Relaxed structures: TaNbC2

One point defect at a time was put into TaNbC2: C vacancy (next to 5 Nb and 1 Ta); Ta vacancy; Nb-on-Ta antisite. The perfect cell has 32 atoms. Its lattice was held, and the atoms relaxed.

TaNbC2 (P4/nmm), relaxed in r2SCAN:
{"group": "P4/nmm", "origin": 2, "cell": {"a": 3.165, "c": 8.926}, "sites": [["C", "2c", 0.25, 0.25, 0.3767], ["C", "2c", 0.25, 0.25, 0.8733], ["Nb", "2c", 0.25, 0.25, 0.1232], ["Ta", "2c", 0.25, 0.25, 0.6267]]}

A neutral C vacancy (next to 5 Nb and 1 Ta) in TaNbC2 (P4/nmm), 32-atom cell, relaxed in r2SCAN:
{"group": "I4mm", "cell": {"a": 6.331, "c": 17.853}, "sites": [["C", "2a", 0, 0, 0.1893], ["C", "2a", 0, 0, 0.6872], ["C", "2a", 0, 0, 0.937], ["C", "4b", 0, 0.5, 0.1884], ["C", "4b", 0, 0.5, 0.4368], ["C", "8c", 0.2497, 0.2497, 0.5635], ["C", "8c", 0.2497, 0.2497, 0.3113], ["Nb", "2a", 0, 0, 0.0637], ["Nb", "2a", 0, 0, 0.5657], ["Nb", "4b", 0, 0.5, 0.0584], ["Nb", "8c", 0.2447, 0.2447, 0.9382], ["Ta", "2a", 0, 0, 0.3101], ["Ta", "2a", 0, 0, 0.8113], ["Ta", "4b", 0, 0.5, 0.3162], ["Ta", "8c", 0.2499, 0.2499, 0.6868]]}

A neutral C vacancy (next to 5 Nb and 1 Ta) in TaNbC2 (P4/nmm), 32-atom cell, relaxed in PBEsol:
{"group": "I4mm", "cell": {"a": 6.292, "c": 17.746}, "sites": [["C", "2a", 0, 0, 0.189], ["C", "2a", 0, 0, 0.6871], ["C", "2a", 0, 0, 0.9371], ["C", "4b", 0, 0.5, 0.1882], ["C", "4b", 0, 0.5, 0.437], ["C", "8c", 0.2495, 0.2495, 0.5632], ["C", "8c", 0.2495, 0.2495, 0.3116], ["Nb", "2a", 0, 0, 0.0636], ["Nb", "2a", 0, 0, 0.5657], ["Nb", "4b", 0, 0.5, 0.0591], ["Nb", "8c", 0.2442, 0.2442, 0.9381], ["Ta", "2a", 0, 0, 0.31], ["Ta", "2a", 0, 0, 0.8115], ["Ta", "4b", 0, 0.5, 0.3157], ["Ta", "8c", 0.2499, 0.2499, 0.6869]]}

A neutral Ta vacancy in TaNbC2 (P4/nmm), 32-atom cell, relaxed in r2SCAN:
{"group": "I4mm", "cell": {"a": 6.331, "c": 17.853}, "sites": [["C", "2a", 0, 0, 0.0603], ["C", "2a", 0, 0, 0.3108], ["C", "2a", 0, 0, 0.5645], ["C", "2a", 0, 0, 0.815], ["C", "4b", 0, 0.5, 0.0618], ["C", "4b", 0, 0.5, 0.3134], ["C", "8c", 0.2455, 0.2455, 0.9383], ["C", "8c", 0.25, 0.25, 0.1867], ["Nb", "2a", 0, 0, 0.1829], ["Nb", "2a", 0, 0, 0.6936], ["Nb", "4b", 0, 0.5, 0.1888], ["Nb", "8c", 0.242, 0.242, 0.3151], ["Ta", "2a", 0, 0, 0.9364], ["Ta", "4b", 0, 0.5, 0.4367], ["Ta", "8c", 0.2432, 0.2432, 0.5595]]}

A neutral Ta vacancy in TaNbC2 (P4/nmm), 32-atom cell, relaxed in PBEsol:
{"group": "I4mm", "cell": {"a": 6.292, "c": 17.746}, "sites": [["C", "2a", 0, 0, 0.0604], ["C", "2a", 0, 0, 0.3111], ["C", "2a", 0, 0, 0.5642], ["C", "2a", 0, 0, 0.8149], ["C", "4b", 0, 0.5, 0.0621], ["C", "4b", 0, 0.5, 0.3132], ["C", "8c", 0.247, 0.247, 0.9381], ["C", "8c", 0.25, 0.25, 0.1869], ["Nb", "2a", 0, 0, 0.1837], ["Nb", "2a", 0, 0, 0.6927], ["Nb", "4b", 0, 0.5, 0.1886], ["Nb", "8c", 0.2437, 0.2437, 0.3146], ["Ta", "2a", 0, 0, 0.9366], ["Ta", "4b", 0, 0.5, 0.4369], ["Ta", "8c", 0.2444, 0.2444, 0.56]]}

A neutral Nb-on-Ta antisite in TaNbC2 (P4/nmm), 32-atom cell, relaxed in r2SCAN:
{"group": "I4mm", "cell": {"a": 6.331, "c": 17.853}, "sites": [["C", "2a", 0, 0, 0.0618], ["C", "2a", 0, 0, 0.3124], ["C", "2a", 0, 0, 0.5625], ["C", "2a", 0, 0, 0.8133], ["C", "4b", 0, 0.5, 0.0616], ["C", "4b", 0, 0.5, 0.3134], ["C", "8c", 0.2483, 0.2483, 0.9383], ["C", "8c", 0.2499, 0.2499, 0.1866], ["Nb", "2a", 0, 0, 0.1881], ["Nb", "2a", 0, 0, 0.4365], ["Nb", "2a", 0, 0, 0.6887], ["Nb", "4b", 0, 0.5, 0.1885], ["Nb", "8c", 0.2491, 0.2491, 0.3118], ["Ta", "2a", 0, 0, 0.9366], ["Ta", "4b", 0, 0.5, 0.4366], ["Ta", "8c", 0.2491, 0.2491, 0.5632]]}

A neutral Nb-on-Ta antisite in TaNbC2 (P4/nmm), 32-atom cell, relaxed in PBEsol:
{"group": "I4mm", "cell": {"a": 6.292, "c": 17.746}, "sites": [["C", "2a", 0, 0, 0.0619], ["C", "2a", 0, 0, 0.3125], ["C", "2a", 0, 0, 0.5625], ["C", "2a", 0, 0, 0.8131], ["C", "4b", 0, 0.5, 0.0618], ["C", "4b", 0, 0.5, 0.3132], ["C", "8c", 0.2487, 0.2487, 0.9382], ["C", "8c", 0.2499, 0.2499, 0.1869], ["Nb", "2a", 0, 0, 0.1881], ["Nb", "2a", 0, 0, 0.4367], ["Nb", "2a", 0, 0, 0.6885], ["Nb", "4b", 0, 0.5, 0.1884], ["Nb", "8c", 0.2494, 0.2494, 0.3119], ["Ta", "2a", 0, 0, 0.9367], ["Ta", "4b", 0, 0.5, 0.4367], ["Ta", "8c", 0.2493, 0.2493, 0.5631]]}
